Relaxed structures: Ta5NbW3Ru3

One point defect at a time was put into Ta5NbW3Ru3: Ru vacancy (site 1 of 3); Ta-on-Ru antisite (site 3 of 3); W vacancy (site 3 of 3). The perfect cell has 24 atoms. Its lattice was held, and the atoms relaxed.

Ta5NbW3Ru3 (Pm), relaxed in r2SCAN:
{"group": "Pm", "cell": {"a": 6.392, "b": 3.183, "c": 9.58, "beta": 90.21}, "sites": [["Nb", "1b", 0.7494, 0.5, 0.1668], ["Ru", "1a", 0.0016, 0, 0.9994], ["Ru", "1a", 0.4982, 0, 0.3358], ["Ru", "1a", 0.5002, 0, 0.6651], ["Ta", "1b", 0.2468, 0.5, 0.4998], ["Ta", "1b", 0.2506, 0.5, 0.1667], ["Ta", "1b", 0.2512, 0.5, 0.8335], ["Ta", "1b", 0.7504, 0.5, 0.8329], ["Ta", "1b", 0.7514, 0.5, 0.5003], ["W", "1a", 0.0002, 0, 0.6677], ["W", "1a", 0.501, 0, 0.0001], ["W", "1a", 0.999, 0, 0.3319]]}

Ta5NbW3Ru3 (Pm), relaxed in PBEsol:
{"group": "Pm", "cell": {"a": 6.354, "b": 3.167, "c": 9.526, "beta": 90.21}, "sites": [["Nb", "1b", 0.7495, 0.5, 0.1668], ["Ru", "1a", 0.0016, 0, 0.9995], ["Ru", "1a", 0.4983, 0, 0.3357], ["Ru", "1a", 0.5002, 0, 0.665], ["Ta", "1b", 0.2471, 0.5, 0.4998], ["Ta", "1b", 0.2505, 0.5, 0.1667], ["Ta", "1b", 0.2512, 0.5, 0.8335], ["Ta", "1b", 0.7504, 0.5, 0.8331], ["Ta", "1b", 0.7509, 0.5, 0.5001], ["W", "1a", 0.0002, 0, 0.6677], ["W", "1a", 0.5011, 0, 0.0003], ["W", "1a", 0.9989, 0, 0.3318]]}

Ta5NbW3Ru3 (Pm), relaxed in r2SCAN+D3(BJ):
{"group": "Pm", "cell": {"a": 6.366, "b": 3.171, "c": 9.542, "beta": 90.21}, "sites": [["Nb", "1b", 0.7495, 0.5, 0.1668], ["Ru", "1a", 0.0016, 0, 0.9995], ["Ru", "1a", 0.4983, 0, 0.3358], ["Ru", "1a", 0.5002, 0, 0.6651], ["Ta", "1b", 0.247, 0.5, 0.4998], ["Ta", "1b", 0.2505, 0.5, 0.1667], ["Ta", "1b", 0.2512, 0.5, 0.8335], ["Ta", "1b", 0.7504, 0.5, 0.8329], ["Ta", "1b", 0.7512, 0.5, 0.5002], ["W", "1a", 0.0002, 0, 0.6677], ["W", "1a", 0.501, 0, 0.0002], ["W", "1a", 0.999, 0, 0.3319]]}

A neutral Ru vacancy (site 1 of 3) in Ta5NbW3Ru3 (Pm), 24-atom cell, relaxed in r2SCAN:
23
Lattice="0 -6.367 0 6.3919 0 -0.0123 -0.0163 3.1835 9.5797" pbc="T T T"
W 3.202 -3.183 -0.005
W 3.2 0 -0.002
Ta 1.571 -4.796 1.57
Nb 4.822 -4.796 1.56
Ta 1.571 -1.571 1.57
Nb 4.822 -1.571 1.56
Ru 3.182 -3.183 3.182
W 6.381 -3.183 3.165
Ru 3.181 0 3.222
W 6.38 0 3.171
Ta 1.582 -1.592 4.786
Ta 4.783 -1.592 4.783
Ta 1.582 1.592 4.786
Ta 4.783 1.592 4.783
W -0.011 -3.183 6.394
Ru 3.185 -3.183 6.354
W -0.01 0 6.398
Ru 3.186 0 6.391
Ta 1.559 -1.613 8.01
Ta 4.81 -1.612 7.994
Ta 1.559 1.613 8.01
Ta 4.81 1.612 7.994
Ru -0.006 0 9.573

A neutral Ru vacancy (site 1 of 3) in Ta5NbW3Ru3 (Pm), 24-atom cell, relaxed in PBEsol:
23
Lattice="0 -6.3339 0 6.3539 0 -0.0125 -0.0167 3.1669 9.5255" pbc="T T T"
W 3.184 -3.167 -0.004
W 3.182 0 -0.001
Ta 1.56 -4.772 1.56
Nb 4.792 -4.772 1.552
Ta 1.56 -1.562 1.56
Nb 4.792 -1.562 1.552
W 6.342 -3.167 3.144
Ru 3.163 -3.167 3.154
Ru 3.162 0 3.203
W 6.341 0 3.154
Ta 1.573 -1.583 4.758
Ta 4.753 -1.583 4.755
Ta 1.573 1.583 4.758
Ta 4.753 1.583 4.755
Ru 3.165 -3.167 6.318
W -0.011 -3.167 6.356
W -0.01 0 6.364
Ru 3.167 0 6.362
Ta 1.55 -1.605 7.965
Ta 4.782 -1.605 7.951
Ta 1.55 1.605 7.965
Ta 4.782 1.605 7.951
Ru -0.007 0 9.52

A neutral Ru vacancy (site 1 of 3) in Ta5NbW3Ru3 (Pm), 24-atom cell, relaxed in r2SCAN+D3(BJ):
23
Lattice="0 -6.342 0 6.3663 0 -0.0123 -0.0163 3.171 9.5418" pbc="T T T"
W 3.19 -3.171 -0.005
W 3.187 0 -0.001
Ta 1.563 -4.778 1.562
Nb 4.803 -4.778 1.553
Ta 1.563 -1.564 1.562
Nb 4.803 -1.564 1.553
Ru 3.169 -3.171 3.169
W 6.356 -3.171 3.151
Ru 3.168 0 3.207
W 6.354 0 3.157
Ta 1.576 -1.585 4.767
Ta 4.763 -1.585 4.764
Ta 1.576 1.585 4.767
Ta 4.763 1.585 4.764
Ru 3.172 -3.171 6.331
W -0.011 -3.171 6.37
W -0.01 0 6.373
Ru 3.173 0 6.366
Ta 1.552 -1.608 7.979
Ta 4.792 -1.607 7.964
Ta 1.552 1.608 7.979
Ta 4.792 1.607 7.964
Ru -0.006 0 9.535

A neutral Ta-on-Ru antisite (site 3 of 3) in Ta5NbW3Ru3 (Pm), 24-atom cell, relaxed in r2SCAN:
24
Lattice="0 -6.367 0 6.3919 0 -0.0123 -0.0163 3.1835 9.5797" pbc="T T T"
Ru 0.012 -3.183 0.01
W 3.204 -3.183 0.015
Ru 0.012 0 0.001
W 3.203 0 0.004
Ta 1.599 -4.777 1.594
Nb 4.788 -4.776 1.588
Ta 1.599 -1.59 1.594
Nb 4.788 -1.591 1.588
Ru 3.178 -3.183 3.197
W 6.378 -3.183 3.168
Ru 3.179 0 3.176
W 6.379 0 3.156
Ta 1.574 -4.762 4.771
Ta 4.792 -4.762 4.77
Ta 1.574 -1.605 4.771
Ta 4.792 -1.605 4.77
W -0.009 -3.183 6.395
Ru 3.186 -3.183 6.368
W -0.01 0 6.399
Ta 3.184 0 6.367
Ta 1.585 -1.603 7.996
Ta 4.788 -1.603 7.984
Ta 1.585 1.603 7.996
Ta 4.788 1.603 7.984

A neutral Ta-on-Ru antisite (site 3 of 3) in Ta5NbW3Ru3 (Pm), 24-atom cell, relaxed in PBEsol:
24
Lattice="0 -6.3339 0 6.3539 0 -0.0125 -0.0167 3.1669 9.5255" pbc="T T T"
Ru 0.01 -3.167 0.011
W 3.185 -3.167 0.016
Ru 0.011 0 0
W 3.185 0 0.004
Ta 1.589 -4.752 1.585
Nb 4.759 -4.751 1.579
Ta 1.589 -1.582 1.585
Nb 4.759 -1.583 1.579
W 6.34 -3.167 3.149
W 6.341 0 3.137
Ru 3.159 -3.167 3.179
Ru 3.161 0 3.158
Ta 1.566 -4.739 4.745
Ta 4.762 -4.739 4.742
Ta 1.566 -1.595 4.745
Ta 4.762 -1.595 4.742
Ru 3.167 -3.167 6.332
Ta 3.164 0 6.331
W -0.01 -3.167 6.359
W -0.011 0 6.363
Ta 4.76 -1.594 7.94
Ta 4.76 1.594 7.94
Ta 1.576 -1.594 7.95
Ta 1.576 1.594 7.95

A neutral Ta-on-Ru antisite (site 3 of 3) in Ta5NbW3Ru3 (Pm), 24-atom cell, relaxed in r2SCAN+D3(BJ):
24
Lattice="0 -6.342 0 6.3663 0 -0.0123 -0.0163 3.171 9.5418" pbc="T T T"
Ru 0.011 -3.171 0.01
W 3.191 -3.171 0.014
Ru 0.011 0 0.002
W 3.191 0 0.004
Ta 1.592 -4.758 1.587
Nb 4.769 -4.758 1.581
Ta 1.592 -1.584 1.587
Nb 4.769 -1.584 1.581
W 6.353 0 3.144
Ru 3.166 -3.171 3.183
W 6.353 -3.171 3.156
Ru 3.167 0 3.163
Ta 1.569 -4.744 4.752
Ta 4.772 -4.744 4.751
Ta 1.569 -1.598 4.752
Ta 4.772 -1.598 4.751
Ru 3.173 -3.171 6.344
Ta 3.171 0 6.341
W -0.01 -3.171 6.369
W -0.01 0 6.373
Ta 1.579 -1.597 7.964
Ta 4.769 -1.597 7.953
Ta 1.579 1.597 7.964
Ta 4.769 1.597 7.953

A neutral W vacancy (site 3 of 3) in Ta5NbW3Ru3 (Pm), 24-atom cell, relaxed in r2SCAN:
23
Lattice="0 -6.367 0 6.3919 0 -0.0123 -0.0163 3.1835 9.5797" pbc="T T T"
Ta 1.603 -4.777 1.595
Nb 4.784 -4.776 1.587
Ta 1.603 -1.59 1.595
Nb 4.784 -1.591 1.587
Ru 3.18 -3.183 3.245
W 6.379 -3.183 3.176
Ru 3.18 0 3.204
W 6.38 0 3.19
Ta 1.544 -1.567 4.81
Ta 4.822 -1.567 4.811
Ta 1.544 1.567 4.81
Ta 4.822 1.567 4.811
W -0.01 -3.183 6.395
Ru 3.187 -3.183 6.361
Ru 3.184 0 6.365
Ta 4.803 -1.563 7.946
Ta 4.803 1.563 7.946
Ta 1.57 -1.562 7.958
Ta 1.57 1.562 7.958
W 3.185 -3.183 9.538
Ru -0.006 -3.183 9.57
Ru -0.006 0 9.562
W 3.186 0 9.566

A neutral W vacancy (site 3 of 3) in Ta5NbW3Ru3 (Pm), 24-atom cell, relaxed in PBEsol:
23
Lattice="0 -6.3339 0 6.3539 0 -0.0125 -0.0167 3.1669 9.5255" pbc="T T T"
Ta 1.593 -4.753 1.585
Nb 4.756 -4.752 1.577
Ta 1.593 -1.581 1.585
Nb 4.756 -1.582 1.577
Ru 3.162 -3.167 3.232
W 6.341 -3.167 3.159
Ru 3.162 0 3.184
W 6.341 0 3.167
Ta 1.537 -1.558 4.783
Ta 4.791 -1.557 4.783
Ta 1.537 1.558 4.783
Ta 4.791 1.557 4.783
Ru 3.167 -3.167 6.323
Ru 3.164 0 6.329
W -0.01 -3.167 6.359
Ta 1.559 -1.554 7.913
Ta 4.776 -1.554 7.901
Ta 1.559 1.554 7.913
Ta 4.776 1.554 7.901
Ru -0.007 -3.167 9.514
W 3.166 -3.167 9.483
Ru -0.007 0 9.513
W 3.168 0 9.513

A neutral W vacancy (site 3 of 3) in Ta5NbW3Ru3 (Pm), 24-atom cell, relaxed in r2SCAN+D3(BJ):
23
Lattice="0 -6.342 0 6.3663 0 -0.0123 -0.0163 3.171 9.5418" pbc="T T T"
Ta 1.596 -4.758 1.588
Nb 4.765 -4.758 1.581
Ta 1.596 -1.584 1.588
Nb 4.765 -1.584 1.581
Ru 3.167 -3.171 3.232
W 6.354 -3.171 3.164
Ru 3.168 0 3.191
W 6.355 0 3.176
Ta 1.538 -1.559 4.793
Ta 4.803 -1.559 4.793
Ta 1.538 1.559 4.793
Ta 4.803 1.559 4.793
Ru 3.174 -3.171 6.336
Ru 3.171 0 6.34
W -0.01 -3.171 6.37
Ta 1.562 -1.555 7.925
Ta 4.786 -1.555 7.913
Ta 1.562 1.555 7.925
Ta 4.786 1.555 7.913
Ru -0.006 -3.171 9.531
W 3.172 -3.171 9.5
Ru -0.006 0 9.524
W 3.173 0 9.529
